Relaxed structures: ZnTe

In ZnTe, a fraction x of the Zn atoms was replaced by Mg. Every composition used one cell of 8 atoms with 4 of these sites, and the atoms and the lattice relaxed.

MgZn3Te4 (P-43m), relaxed in r2SCAN (VASP):
{"group": "P-43m", "cell": {"a": 6.202}, "sites": [["Mg", "1a", 0, 0, 0], ["Te", "4e", 0.2569, 0.2569, 0.2569], ["Zn", "3c", 0, 0.5, 0.5]]}

MgZnTe2 (P-4m2), relaxed in r2SCAN (VASP):
{"group": "P-4m2", "cell": {"a": 4.43, "c": 6.339}, "sites": [["Mg", "1a", 0, 0, 0], ["Te", "2g", 0, 0.5, 0.7355], ["Zn", "1c", 0.5, 0.5, 0.5]]}

Mg3ZnTe4 (P-43m), relaxed in r2SCAN (VASP):
{"group": "P-43m", "cell": {"a": 6.376}, "sites": [["Mg", "3c", 0, 0.5, 0.5], ["Te", "4e", 0.2425, 0.2425, 0.2425], ["Zn", "1a", 0, 0, 0]]}
